Sr2TaNbN2O4 (P4bm)

This crystal was built from SrNbNO2 (I4cm) by replacing 50% of the Nb by Ta in an ordered pattern, then rearranging the Ta and Nb atoms into a pattern of space group P4bm.

VASP relaxed the cell in HSE06, with PBE PAW potentials (N, O, Sr_sv, Nb_sv, Ta_pv), a 520 eV cutoff, Gaussian smearing of 0.02 eV, 25% exact exchange screened at 0.2 1/Å, and energies, forces and stresses corrected to twice the k-points along each axis by r2SCAN's change. A copy was also relaxed with r2SCAN (VASP) and the machine-learned potential MACE-MPA-0.

Computing times, on virtual CPUs of a shared Intel Xeon server
Method | k-points | One run
HSE06 (VASP) | 3×3×2 | 14 min on 16 CPUs
r2SCAN (VASP) | 4×4×3 | 5.2 min on 2 CPUs
MS1 (VASP) | 4×4×3 | 9.7 min on 1 CPU
HSE12s (VASP) | 2×2×2 | 4.6 min on 16 CPUs
MACE-MPA-0 | n/a | under 1 s on 1 CPU
One run is the wall time to compute the 20-atom cell from scratch, at fixed geometry with those k-points, plus any analysis of its bands, orbitals and charges, which differs between methods. Semilocal runs correct the energies, forces and stresses of HSE06 (VASP) for a coarse k-mesh, and a single run's time leaves them out.

The HSE06 k-mesh is coarse, which can put its gap about 0.05 eV off.

The crystal is tetragonal (P4bm). Its primitive cell in POSCAR format:
Sr2TaNbN2O4
1.0
-5.571 0 0
0 -5.571 0
0 0 8.5514
N O Sr Ta Nb
4 8 4 2 2
Direct
0 0 0.0244
0.5 0.5 0.525
0 0 0.525
0.5 0.5 0.0244
0.7935 0.2935 0.2716
0.2968 0.7968 0.7666
0.7065 0.7935 0.2716
0.2032 0.2968 0.7666
0.2065 0.7065 0.2716
0.7032 0.2032 0.7666
0.2935 0.2065 0.2716
0.7968 0.7032 0.7666
0.5 0 0.9978
0 0.5 0.5022
0 0.5 0.9978
0.5 0 0.5022
0 0 0.2403
0.5 0.5 0.2403
0.5 0.5 0.7378
0 0 0.7378

At 0 K, MACE-MPA-0 finds no imaginary vibration in a supercell of 80 atoms.

Band gap (eV): HSE06 gives 2.59, r2SCAN gives 1.60
Formation energy (eV/atom): HSE06 gives −2.455, r2SCAN gives −2.631, MACE-MPA-0 gives −2.403
Volume per atom (Å³): HSE06 gives 13.27, r2SCAN gives 13.34, MACE-MPA-0 gives 13.63
Bulk modulus (GPa): MACE-MPA-0 gives 140

In HSE06 the conduction edge is mainly Nb d.